Relaxed structures: SrRuO3

In SrRuO3, one Ru atom in 8 was replaced by P, Sc or Y. All runs used one cell of 40 atoms, in which the atoms and the lattice relaxed.

P substituting for Ru in SrRuO3 (I4/mcm), 1 in 8, spin-polarized, relaxed in r2SCAN:
{"group": "I4/m", "cell": {"a": 7.755, "c": 15.772}, "sites": [["O", "4e", 0, 0, 0.1116], ["O", "4e", 0, 0, 0.3737], ["O", "8g", 0, 0.5, 0.1242], ["O", "8h", 0.0375, 0.7765, 0], ["O", "8h", 0.0436, 0.7514, 0.5], ["O", "16i", 0.0455, 0.2495, 0.248], ["P", "2a", 0, 0, 0], ["Ru", "2b", 0, 0, 0.5], ["Ru", "4c", 0, 0.5, 0], ["Ru", "4d", 0, 0.5, 0.25], ["Ru", "4e", 0, 0, 0.249], ["Sr", "16i", 0.2462, 0.7507, 0.1228]]}

P substituting for Ru in SrRuO3 (I4/mcm), 1 in 8, spin-polarized, relaxed in PBEsol (doubtful):
{"group": "I4/m", "cell": {"a": 7.718, "c": 15.591}, "sites": [["O", "4e", 0, 0, 0.112], ["O", "4e", 0, 0, 0.3732], ["O", "8g", 0, 0.5, 0.1248], ["O", "8h", 0.0407, 0.7749, 0], ["O", "8h", 0.0443, 0.7507, 0.5], ["O", "16i", 0.0484, 0.2488, 0.2474], ["P", "2a", 0, 0, 0], ["Ru", "2b", 0, 0, 0.5], ["Ru", "4c", 0, 0.5, 0], ["Ru", "4d", 0, 0.5, 0.25], ["Ru", "4e", 0, 0, 0.2484], ["Sr", "16i", 0.2467, 0.7496, 0.1234]]}

Sc substituting for Ru in SrRuO3 (I4/mcm), 1 in 8, spin-polarized, relaxed in r2SCAN:
{"group": "I4/m", "cell": {"a": 7.833, "c": 15.977}, "sites": [["O", "4e", 0, 0, 0.1296], ["O", "4e", 0, 0, 0.3774], ["O", "8g", 0, 0.5, 0.124], ["O", "8h", 0.0411, 0.7437, 0], ["O", "8h", 0.0458, 0.7482, 0.5], ["O", "16i", 0.0423, 0.2494, 0.2513], ["Ru", "2b", 0, 0, 0.5], ["Ru", "4c", 0, 0.5, 0], ["Ru", "4d", 0, 0.5, 0.25], ["Ru", "4e", 0, 0, 0.2507], ["Sc", "2a", 0, 0, 0], ["Sr", "16i", 0.2489, 0.2493, 0.1244]]}

Sc substituting for Ru in SrRuO3 (I4/mcm), 1 in 8, spin-polarized, relaxed in PBEsol:
{"group": "I4/m", "cell": {"a": 7.793, "c": 15.807}, "sites": [["O", "4e", 0, 0, 0.1307], ["O", "4e", 0, 0, 0.3775], ["O", "8g", 0, 0.5, 0.1246], ["O", "8h", 0.0418, 0.7446, 0], ["O", "8h", 0.0471, 0.7484, 0.5], ["O", "16i", 0.0452, 0.2499, 0.2513], ["Ru", "2b", 0, 0, 0.5], ["Ru", "4c", 0, 0.5, 0], ["Ru", "4d", 0, 0.5, 0.25], ["Ru", "4e", 0, 0, 0.2529], ["Sc", "2a", 0, 0, 0], ["Sr", "16i", 0.2476, 0.2479, 0.1244]]}

Sc substituting for Ru in SrRuO3 (I4/mcm), 1 in 8, spin-polarized, relaxed in HSE06:
{"group": "I4/m", "cell": {"a": 7.81, "c": 15.893}, "sites": [["O", "4e", 0, 0, 0.13], ["O", "4e", 0, 0, 0.3781], ["O", "8g", 0, 0.5, 0.122], ["O", "8h", 0.0418, 0.7424, 0], ["O", "8h", 0.0476, 0.7472, 0.5], ["O", "16i", 0.0371, 0.2477, 0.2515], ["Ru", "2b", 0, 0, 0.5], ["Ru", "4c", 0, 0.5, 0], ["Ru", "4d", 0, 0.5, 0.25], ["Ru", "4e", 0, 0, 0.2503], ["Sc", "2a", 0, 0, 0], ["Sr", "16i", 0.2491, 0.2499, 0.1254]]}

Y substituting for Ru in SrRuO3 (I4/mcm), 1 in 8, spin-polarized, relaxed in r2SCAN:
{"group": "I4/m", "cell": {"a": 7.881, "c": 16.121}, "sites": [["O", "4e", 0, 0, 0.134], ["O", "4e", 0, 0, 0.3786], ["O", "8g", 0, 0.5, 0.1239], ["O", "8h", 0.0552, 0.7478, 0.5], ["O", "8h", 0.0578, 0.7349, 0], ["O", "16i", 0.0383, 0.2495, 0.2523], ["Ru", "2b", 0, 0, 0.5], ["Ru", "4c", 0, 0.5, 0], ["Ru", "4d", 0, 0.5, 0.25], ["Ru", "4e", 0, 0, 0.2523], ["Sr", "16i", 0.2465, 0.7515, 0.3731], ["Y", "2a", 0, 0, 0]]}

Y substituting for Ru in SrRuO3 (I4/mcm), 1 in 8, spin-polarized, relaxed in PBEsol (doubtful):
{"group": "I4/m", "cell": {"a": 7.85, "c": 15.909}, "sites": [["O", "4e", 0, 0, 0.1355], ["O", "4e", 0, 0, 0.3796], ["O", "8g", 0, 0.5, 0.1243], ["O", "8h", 0.0581, 0.7478, 0.5], ["O", "8h", 0.0587, 0.7358, 0], ["O", "16i", 0.0409, 0.25, 0.2527], ["Ru", "2b", 0, 0, 0.5], ["Ru", "4c", 0, 0.5, 0], ["Ru", "4d", 0, 0.5, 0.25], ["Ru", "4e", 0, 0, 0.2553], ["Sr", "16i", 0.248, 0.7489, 0.3727], ["Y", "2a", 0, 0, 0]]}

Y substituting for Ru in SrRuO3 (I4/mcm), 1 in 8, spin-polarized, relaxed in HSE06:
{"group": "I4/m", "cell": {"a": 7.861, "c": 16.038}, "sites": [["O", "4e", 0, 0, 0.1345], ["O", "4e", 0, 0, 0.3793], ["O", "8g", 0, 0.5, 0.1217], ["O", "8h", 0.0567, 0.7468, 0.5], ["O", "8h", 0.0567, 0.7339, 0], ["O", "16i", 0.0324, 0.2475, 0.2526], ["Ru", "2b", 0, 0, 0.5], ["Ru", "4c", 0, 0.5, 0], ["Ru", "4d", 0, 0.5, 0.25], ["Ru", "4e", 0, 0, 0.2519], ["Sr", "16i", 0.2462, 0.7519, 0.3723], ["Y", "2a", 0, 0, 0]]}
